C7H5AtO2 (P21)

C7H5AtO2 was derived from C7H5IO2 (P21) by replacing I by At.

How was it computed?
HSE06+D3: hybrid DFT (VASP), gave the structure
r2SCAN+D3(BJ): meta-GGA DFT (our DFT code), relaxed for itself

Computing times, on virtual CPUs of a shared AMD EPYC server
Method | k-points | One run
HSE06+D3 (VASP) | 4×3×2 | not given
r2SCAN+D3(BJ) (our DFT code) | 5×3×2 | 2.2 min on 1 CPU
r2SCAN+rVV10 (our DFT code) | 5×3×2 | 61 s on 1 CPU
MS-PBEl (VASP) | 5×3×2 | not given
DD-r2SCANH (our DFT code) | 3×2×1 | 89 s on 2 CPUs
One run is the wall time to compute the 30-atom cell from scratch, at fixed geometry with those k-points, plus any analysis of its bands, orbitals and charges, which differs between methods. One run of DD-r2SCANH (our DFT code) leaves out the run for its permittivity. Semilocal runs correct the energies, forces and stresses of HSE06+D3 (VASP) for a coarse k-mesh, and a single run's time leaves them out.

The formation energy's elemental references include diamond-cubic C. Spin-orbit coupling splits the 6p bands of At by 2 eV or more, so the gaps, masses and densities of states of a method without it are rough. HSE06+D3 (VASP): In tests on layered crystals, this functional mostly had a layer's own lattice within 1%, but put the layers 2 to 3% too far apart. The HSE06+D3 k-mesh is coarse, which can put its gap about 0.05 eV off.

Where are the atoms?
The crystal is monoclinic, P21 (No. 4), with a = 4.294 Å, b = 5.869 Å, c = 14.685 Å, β = 93.0°. Its sites are H 2a (0.625, 0.199, 0.5664), 2a (0.342, 0.629, 0.2054), 2a (0.539, 0.371, 0.1063), 2a (0.004, 0.907, 0.2873), 2a (0.091, 0.551, 0.5737); C 2a (0.634, 0.340, 0.3966), 2a (0.483, 0.500, 0.3317), 2a (0.471, 0.490, 0.2379), 2a (0.592, 0.333, 0.1778), 2a (0.764, 0.141, 0.1981), 2a (0.863, 0.060, 0.2848), 2a (0.807, 0.147, 0.3689); O 2a (0.605, 0.382, 0.4793), 2a (0.336, 0.673, 0.3667); At 2a (0.095, 0.435, 0.9181).

What does the calculation predict?
Property | HSE06+D3 | r2SCAN+D3(BJ)
Band gap (eV) | 3.12 | 2.35
Formation energy (eV/atom) | n/a | −0.211
Volume per atom (Å³) | 12.32 | 12.03

In HSE06+D3 the valence edge is mainly At p, C p and O p. The hybrid DD-r2SCANH in our DFT code disagrees on the band gap, giving 4.08 eV.

What is known of its stability?
At 0 K, rVV10 in our DFT code finds no imaginary vibration at the zone centre.